Relaxed structures: ScB3N4

In ScB3N4 at 3 GPa, every Sc atom was replaced by Ga or In. Each began in the structure of ScB3N4, and the atoms and the lattice relaxed at 3 GPa within its symmetry.

GaB3N4 (Imm2), at 3 GPa, relaxed in r2SCAN+rVV10 (VASP):
{"group": "Imm2", "cell": {"a": 2.637, "b": 12.42, "c": 4.733}, "sites": [["B", "2b", 0, 0.5, 0.9818], ["B", "4d", 0, 0.2506, 0.0176], ["Ga", "2a", 0, 0, 0.9725], ["N", "2a", 0, 0, 0.6104], ["N", "2b", 0, 0.5, 0.6971], ["N", "4d", 0, 0.2514, 0.3515]]}
